Crystal record: TiTa2WAl8 (Imm2)

The starting structure is that of TiAl2 (I4_1/amd), with 1/2 of the Ti replaced by Ta and 1/4 of the Ti replaced by W in one ordered arrangement.

How was it computed?
We optimised the atoms and lattice with plane-wave PBEsol in VASP, keeping the symmetry. We then ran r2SCAN+rVV10 (VASP) on the result. For comparison we relaxed it with the machine-learned potential PET-OMAD-S.

Computing times, on virtual CPUs of a shared server
Method | k-points | One run
PBEsol (VASP) | 8×8×8 | 4 min on 2 CPUs
r2SCAN+rVV10 (VASP) | 8×8×8 | 2.5 min on 12 CPUs
PET-OMAD-S | n/a | under 1 s on 1 CPU
One run is the wall time to compute the 12-atom cell from scratch, at fixed geometry with those k-points, plus any analysis of its bands, orbitals and charges, which differs between methods.

The density of states is a broadened average over interpolated bands, and can be 20% or more from the value at the Fermi level itself.

Where are the atoms?
{"space_group": "Imm2 (No. 44)", "abc_angstrom": [3.9, 3.945, 24.206], "angles": [90, 90, 90], "sites": [["Al", "2a", 0, 0, 0.4139], ["Al", "2a", 0, 0, 0.2508], ["Al", "2a", 0, 0, 0.7498], ["Al", "2b", 0, 0.5, 0.3393], ["Al", "2b", 0, 0.5, 0.162], ["Al", "2b", 0, 0.5, 0.4983], ["Al", "2b", 0.5, 0, 0.4996], ["Al", "2a", 0, 0, 0.585], ["Ti", "2a", 0, 0, 0.0768], ["Ta", "2b", 0.5, 0, 0.1719], ["Ta", "2b", 0.5, 0, 0.3287], ["W", "2a", 0, 0, 0.924]]}

What does the calculation predict?
Formation energy (eV/atom): PBEsol gives −0.211, PET-OMAD-S gives −0.224
Volume per atom (Å³): PBEsol gives 15.51, PET-OMAD-S gives 15.49
Bulk modulus (GPa): PET-OMAD-S gives 131
Density of states within 0.4 eV of E_F (states/eV per atom): PBEsol gives 0.52, r2SCAN+rVV10 gives 0.47

It has no band gap in PBEsol. The force field EAM has no result, as it relaxes the crystal to another structure.

What is known of its stability?
At 0 K, PET-OMAD-S finds it unstable, with imaginary vibration in a supercell of 48 atoms (down to 65i cm⁻¹).